Computed properties of BaSr3Pd (I4mm)

The starting structure is a calculated one from the Open Quantum Materials Database.

Our DFT code relaxed the cell in r2SCAN, with our DFT code's soft PAW datasets, plane waves to 500 eV, Gaussian smearing of 0.1 eV. That geometry also served for the hybrid HSE06 (our DFT code). A copy was also relaxed with PBEsol (our DFT code) and the machine-learned potential PET-OMAD-S.

Computing times, on virtual CPUs of a shared AMD EPYC server
Method | k-points | One run
r2SCAN (our DFT code) | 8×8×8 | 2 min on 1 CPU
r2SCAN (VASP) | 8×8×8 | not given
PBEsol (our DFT code) | 8×8×8 | 59 s on 1 CPU
r2SCAN+SOC (our DFT code) | 8×8×8 | 2.9 min on 2 CPUs
HSE06 (our DFT code) | 8×8×8 | 94 s on 12 CPUs
PET-OMAD-S | n/a | under 1 s on 1 CPU
One run is the wall time to compute the 5-atom cell from scratch, at fixed geometry with those k-points, plus any analysis of its bands, orbitals and charges, which differs between methods.

HSE06 tends to make a metal's bands too wide and its moments too large, so a GGA is often nearer to measurement. The density of states is a broadened average over interpolated bands, and can be 20% or more from the value at the Fermi level itself.

data_BaSr3Pd
_symmetry_space_group_name_H-M 'I4mm'
_symmetry_Int_Tables_number 107
_cell_length_a 6.147
_cell_length_b 6.147
_cell_length_c 12.685
_cell_angle_alpha 90
_cell_angle_beta 90
_cell_angle_gamma 90
loop_
_atom_site_label
_atom_site_fract_x
_atom_site_fract_y
_atom_site_fract_z
Sr1 0 0 0.517
Sr2 0 0.5 0.2559
Pd1 0 0 0.7531
Ba1 0 0 0.9952

Property | r2SCAN | HSE06 | PBEsol | PET-OMAD-S
Formation energy (eV/atom) | −0.301 | n/a | −0.271 | −0.260
Volume per atom (Å³) | 47.93 | n/a | 44.81 | 45.05
Bulk modulus (GPa) | n/a | n/a | 16 | 14
Density of states at E_F (states/eV per atom) | 0.66 | 0.60 | 0.70 | n/a
Shear modulus (GPa) | n/a | n/a | 10 | 10
Debye temperature from elasticity (K) | n/a | n/a | 154 | 150
Highest phonon at Γ (cm⁻¹) | n/a | n/a | 135 | 135

It has no band gap in r2SCAN. It has none in HSE06 either.

At 0 K, PBEsol finds no imaginary vibration at the zone centre.